Relaxed structures: Sc2Ag3

Films of Sc2Ag3 with (110) faces were cut to different thicknesses. Each has the bulk's composition, and bare surfaces. The in-plane lattice was held at the bulk's, and all atoms relaxed.

The (110) surface of Sc2Ag3 (I4/mmm), 4.9 Å film, relaxed in r2SCAN:
10
Lattice="4.9439 0 0 -2.4719 7.8332 0 0 0 15.4565" pbc="T T F"
Ag 2.472 3.153 6.473
Ag 0 4.68 6.473
Sc 0 1.728 6.55
Sc 2.472 6.105 6.55
Ag 2.472 0 6.727
Ag 0 0 8.73
Sc 2.472 1.728 8.906
Sc 0 6.105 8.906
Ag 0 3.153 8.984
Ag 2.472 4.68 8.984

The (110) surface of Sc2Ag3 (I4/mmm), 4.9 Å film, relaxed in PBEsol:
10
Lattice="4.913 0 0 -2.4565 7.701 0 0 0 15.4565" pbc="T T F"
Sc 0 1.697 6.538
Ag 2.456 3.087 6.5
Ag 0 4.614 6.5
Sc 2.456 6.004 6.538
Ag 2.456 0 6.739
Ag 0 0 8.718
Sc 2.456 1.697 8.918
Sc 0 6.004 8.918
Ag 0 3.087 8.957
Ag 2.456 4.614 8.957

The (110) surface of Sc2Ag3 (I4/mmm), 7.4 Å film, relaxed in r2SCAN:
15
Lattice="4.9439 0 0 -2.4719 7.8332 0 0 0 17.913" pbc="T T F"
Sc 0 1.697 6.518
Ag 2.472 3.175 6.495
Ag 0 4.659 6.495
Sc 2.472 6.136 6.518
Ag 2.472 0 6.695
Ag 0 0 8.956
Sc 2.472 1.69 8.956
Ag 0 3.148 8.956
Ag 2.472 4.685 8.956
Sc 0 6.143 8.956
Ag 2.472 0 11.218
Sc 0 1.697 11.395
Ag 2.472 3.175 11.418
Ag 0 4.659 11.418
Sc 2.472 6.136 11.395

The (110) surface of Sc2Ag3 (I4/mmm), 7.4 Å film, relaxed in PBEsol:
15
Lattice="4.913 0 0 -2.4565 7.701 0 0 0 17.913" pbc="T T F"
Sc 0 1.663 6.517
Ag 2.456 3.114 6.525
Ag 0 4.587 6.525
Sc 2.456 6.038 6.517
Ag 2.456 0 6.704
Ag 0 0 8.956
Sc 2.456 1.663 8.956
Ag 0 3.082 8.956
Ag 2.456 4.619 8.956
Sc 0 6.038 8.956
Ag 2.456 0 11.209
Sc 0 1.663 11.396
Ag 2.456 3.114 11.388
Ag 0 4.587 11.388
Sc 2.456 6.038 11.396

The (110) surface of Sc2Ag3 (I4/mmm), 9.8 Å film, relaxed in r2SCAN:
20
Lattice="4.9439 0 0 -2.4719 7.8332 0 0 0 20.3695" pbc="T T F"
Sc 0 1.703 6.477
Ag 2.472 3.16 6.504
Ag 0 4.674 6.504
Sc 2.472 6.13 6.477
Ag 2.472 0 6.672
Ag 0 0 8.805
Sc 2.472 1.664 8.952
Ag 0 3.157 8.952
Ag 2.472 4.677 8.952
Sc 0 6.169 8.952
Sc 0 1.664 11.417
Ag 2.472 3.157 11.417
Ag 0 4.677 11.417
Sc 2.472 6.169 11.417
Ag 2.472 0 11.565
Ag 0 0 13.697
Sc 2.472 1.703 13.892
Ag 0 3.16 13.866
Ag 2.472 4.674 13.866
Sc 0 6.13 13.892

The (110) surface of Sc2Ag3 (I4/mmm), 9.8 Å film, relaxed in PBEsol:
20
Lattice="4.913 0 0 -2.4565 7.701 0 0 0 20.3695" pbc="T T F"
Sc 0 1.675 6.489
Ag 2.456 3.097 6.535
Ag 0 4.604 6.535
Sc 2.456 6.026 6.489
Ag 2.456 0 6.695
Ag 0 0 8.805
Sc 2.456 1.638 8.966
Ag 0 3.098 8.956
Ag 2.456 4.603 8.956
Sc 0 6.063 8.966
Sc 0 1.638 11.403
Ag 2.456 3.098 11.414
Ag 0 4.603 11.414
Sc 2.456 6.063 11.403
Ag 2.456 0 11.565
Ag 0 0 13.674
Ag 0 3.097 13.834
Ag 2.456 4.604 13.834
Sc 2.456 1.675 13.88
Sc 0 6.026 13.88
